Crystal record: CoPd3Ge2 (Amm2)

CoPd3Ge2 was derived from CoPd3Ni2 (Amm2; itself made from Ni by substitution) by replacing Ni by Ge.

We optimised the atoms and lattice with plane-wave PBEsol in VASP, keeping the symmetry. For comparison we relaxed it with the machine-learned potential PET-OMat-S and r2SCAN (VASP).

Computing times, on virtual CPUs of a shared server
Method | k-points | One run
PBEsol (VASP) | 13×8×13 | 3.2 min on 12 CPUs
r2SCAN (VASP) | 13×8×13 | 5.1 min on 16 CPUs
PET-OMat-S | n/a | under 1 s on 1 CPU
One run is the wall time to compute the 6-atom cell from scratch, at fixed geometry with those k-points, plus any analysis of its bands, orbitals and charges, which differs between methods.

The density of states is a broadened average over interpolated bands, and can be 20% or more from the value at the Fermi level itself. The spins were started parallel, and another order may lie lower.

Property | PBEsol | PET-OMat-S | r2SCAN
Formation energy (eV/atom) | −0.137 | −0.127 | n/a
Spin moment per atom (μB) | 0.26 | n/a | 0.35
Volume per atom (Å³) | 14.39 | 15.15 | 14.95
Bulk modulus (GPa) | n/a | 130 | n/a
Density of states at E_F (states/eV per atom) | 0.92 | n/a | 0.53

It has no band gap in PBEsol, and the states at the Fermi level are mainly Co d and Pd d.

At 0 K, PET-OMat-S finds it unstable, with imaginary vibration in a supercell of 24 atoms (down to 32i cm⁻¹).

Orthorhombic, Amm2 (No. 38), with a = 4.673 Å, b = 2.843 Å, c = 12.996 Å
Co 2a (0, 0, 0.8877)
Ge 2a (0, 0, 0.5373), 2b (1/2, 0, 0.1249)
Pd 2b (1/2, 0, 0.4591), 2a (0, 0, 0.2097), 2b (1/2, 0, 0.7813)